Relaxed structures: PbSnSTe

In PbSnSTe, every Pb atom was replaced by Ge, Cd or Hg. Each began in the structure of PbSnSTe, and the atoms and the lattice relaxed within its symmetry.

PbSnSTe (P4/mmm), unstable to distortion according to a learned potential, relaxed in r2SCAN (VASP):
{"group": "P4/mmm", "cell": {"a": 4.371, "c": 6.248}, "sites": [["Pb", "1a", 0, 0, 0], ["S", "1c", 0.5, 0.5, 0], ["Sn", "1d", 0.5, 0.5, 0.5], ["Te", "1b", 0, 0, 0.5]]}

PbSnSTe (P4/mmm), unstable to distortion according to a learned potential, relaxed in PBEsol (VASP):
{"group": "P4/mmm", "cell": {"a": 4.318, "c": 6.165}, "sites": [["Pb", "1a", 0, 0, 0], ["S", "1c", 0.5, 0.5, 0], ["Sn", "1d", 0.5, 0.5, 0.5], ["Te", "1b", 0, 0, 0.5]]}

GeSnSTe (P4/mmm), unstable to distortion according to a learned potential, relaxed in r2SCAN (VASP):
{"group": "P4/mmm", "cell": {"a": 4.249, "c": 5.843}, "sites": [["Ge", "1a", 0, 0, 0], ["S", "1c", 0.5, 0.5, 0], ["Sn", "1d", 0.5, 0.5, 0.5], ["Te", "1b", 0, 0, 0.5]]}

GeSnSTe (P4/mmm), unstable to distortion according to a learned potential, relaxed in PBEsol (VASP):
{"group": "P4/mmm", "cell": {"a": 4.199, "c": 5.786}, "sites": [["Ge", "1a", 0, 0, 0], ["S", "1c", 0.5, 0.5, 0], ["Sn", "1d", 0.5, 0.5, 0.5], ["Te", "1b", 0, 0, 0.5]]}

CdSnSTe (P4/mmm), unstable to distortion according to a learned potential, relaxed in r2SCAN (VASP):
{"group": "P4/mmm", "cell": {"a": 4.291, "c": 5.756}, "sites": [["Cd", "1a", 0, 0, 0], ["S", "1c", 0.5, 0.5, 0], ["Sn", "1d", 0.5, 0.5, 0.5], ["Te", "1b", 0, 0, 0.5]]}

CdSnSTe (P4/mmm), unstable to distortion according to a learned potential, relaxed in PBEsol (VASP):
{"group": "P4/mmm", "cell": {"a": 4.243, "c": 5.697}, "sites": [["Cd", "1a", 0, 0, 0], ["S", "1c", 0.5, 0.5, 0], ["Sn", "1d", 0.5, 0.5, 0.5], ["Te", "1b", 0, 0, 0.5]]}

HgSnSTe (P4/mmm), unstable to distortion according to a learned potential, relaxed in r2SCAN (VASP):
{"group": "P4/mmm", "cell": {"a": 4.339, "c": 5.689}, "sites": [["Hg", "1a", 0, 0, 0], ["S", "1c", 0.5, 0.5, 0], ["Sn", "1d", 0.5, 0.5, 0.5], ["Te", "1b", 0, 0, 0.5]]}

HgSnSTe (P4/mmm), unstable to distortion according to a learned potential, relaxed in PBEsol (VASP):
{"group": "P4/mmm", "cell": {"a": 4.274, "c": 5.657}, "sites": [["Hg", "1a", 0, 0, 0], ["S", "1c", 0.5, 0.5, 0], ["Sn", "1d", 0.5, 0.5, 0.5], ["Te", "1b", 0, 0, 0.5]]}

HgSnSTe (P4/mmm), held on the lattice of PbSnSTe, relaxed in r2SCAN (VASP):
{"group": "P4/mmm", "cell": {"a": 4.374, "c": 6.246}, "sites": [["Hg", "1a", 0, 0, 0], ["S", "1c", 0.5, 0.5, 0], ["Sn", "1d", 0.5, 0.5, 0.5], ["Te", "1b", 0, 0, 0.5]]}

HgSnSTe (P4/mmm), held on the lattice of PbSnSTe, relaxed in PBEsol (VASP):
{"group": "P4/mmm", "cell": {"a": 4.319, "c": 6.163}, "sites": [["Hg", "1a", 0, 0, 0], ["S", "1c", 0.5, 0.5, 0], ["Sn", "1d", 0.5, 0.5, 0.5], ["Te", "1b", 0, 0, 0.5]]}
